Monoclinic Ga3Al2N3As2 from first principles

Ga3Al2N3As2 was modelled from In3Al2N3P2 (Cm; itself made from InN by substitution) by replacing In by Ga, then replacing P by As.

r2SCAN: meta-GGA DFT (VASP), gave the structure
HSE06: hybrid DFT (VASP), at the r2SCAN geometry
PBEsol: plane-wave DFT (VASP), relaxed for itself
SevenNet-l3i5: machine-learned potential, relaxed for itself

Computing times, on virtual CPUs of a shared Intel Xeon server
Method | k-points | One run
r2SCAN (VASP) | 9×7×9 | 4.7 min on 6 CPUs
PBEsol (VASP) | 9×7×9 | 5.5 min on 2 CPUs
TASK (VASP) | 9×7×9 | 26 min on 6 CPUs
HSE06 (VASP) | 5×4×5 | 48 min on 16 CPUs
SevenNet-l3i5 | n/a | under 1 s on 1 CPU
One run is the wall time to compute the 10-atom cell from scratch, at fixed geometry with those k-points, plus any analysis of its bands, orbitals and charges, which differs between methods.

Property | Method and value
Band gap (eV) | r2SCAN gives 0.00, HSE06 gives 0.20, PBEsol gives 0.00
Formation energy (eV/atom) | r2SCAN gives −0.561, PBEsol gives −0.465, SevenNet-l3i5 gives −0.381
Volume per atom (Å³) | r2SCAN gives 14.88, PBEsol gives 14.81, SevenNet-l3i5 gives 15.15
Bulk modulus (GPa) | SevenNet-l3i5 gives 81

It has no band gap in r2SCAN.

At 0 K, SevenNet-l3i5 finds no imaginary vibration in a supercell of 80 atoms.

The crystal is monoclinic (Cm). Its primitive cell in fractional coordinates:
a, b, c = 3.482, 4.906, 9.241 Å; α, β, γ = 73.98°, 100.86°, 90°
N 0.4974 0.271 0.9947
N 0.6972 0.0506 0.3945
N 0.9043 0.8416 0.8086
Al 0.599 0.3255 0.1979
Al 0.4193 0.6297 0.8386
As 0.0922 0.656 0.1844
As 0.3096 0.4432 0.6191
Ga 0.9826 0.0624 0.9653
Ga 0.1996 0.8351 0.3992
Ga 0.7988 0.135 0.5976